Crystal record: BaPdFeAs2 (I-4m2)

This crystal was modelled from BaPdNiAs2 (I-4m2; itself made from BaPd2As2 by substitution) by replacing Ni by Fe.

How was it computed?
PBEsol: plane-wave DFT (Quantum ESPRESSO), gave the structure
PET-OMat-S: machine-learned potential, relaxed for itself
PBE: plane-wave DFT (VASP), relaxed for itself

Computing times, on virtual CPUs of a shared server
Method | k-points | One run
PBEsol (Quantum ESPRESSO) | 9×9×9 | 1.9 min on 8 CPUs
PBE (VASP) | 9×9×9 | not given
PET-OMat-S | n/a | 5.1 s on 1 CPU
One run is the wall time to compute the 5-atom cell from scratch, at fixed geometry with those k-points, plus any analysis of its bands, orbitals and charges, which differs between methods.

The density of states is a broadened average over interpolated bands, and can be 20% or more from the value at the Fermi level itself. Bulk BaPdFeAs2 was computed with parallel spins. At its relaxed geometry under PBEsol, one antiparallel start ends about 135 meV per magnetic atom lower, so the moment, gap and stability given are not the ground state's.

Where are the atoms?
{"space_group": "I-4m2 (No. 119)", "abc_angstrom": [4.142, 4.142, 12.13], "angles": [90, 90, 90], "sites": [["Fe", "2c", 0, 0.5, 0.25], ["As", "4e", 0, 0, 0.3565], ["Pd", "2d", 0.5, 0, 0.25], ["Ba", "2a", 0, 0, 0]]}

What does the calculation predict?
Property | PBEsol | PET-OMat-S | PBE
Formation energy (eV/atom) | −0.613 | −0.610 | −0.606
Spin moment per atom (μB) | 0.46 | n/a | 0.48
Volume per atom (Å³) | 20.81 | 22.08 | 22.02
Bulk modulus (GPa) | n/a | 53 | n/a
Density of states at E_F (states/eV per atom) | 0.88 | n/a | 0.90

It has no band gap in PBEsol. In VASP, PBEsol gives a spin moment per atom of 0.39 μB and a density of states at E_F of 0.80 states/eV per atom.

What is known of its stability?
At 0 K, PET-OMat-S finds no imaginary vibration in a supercell of 40 atoms.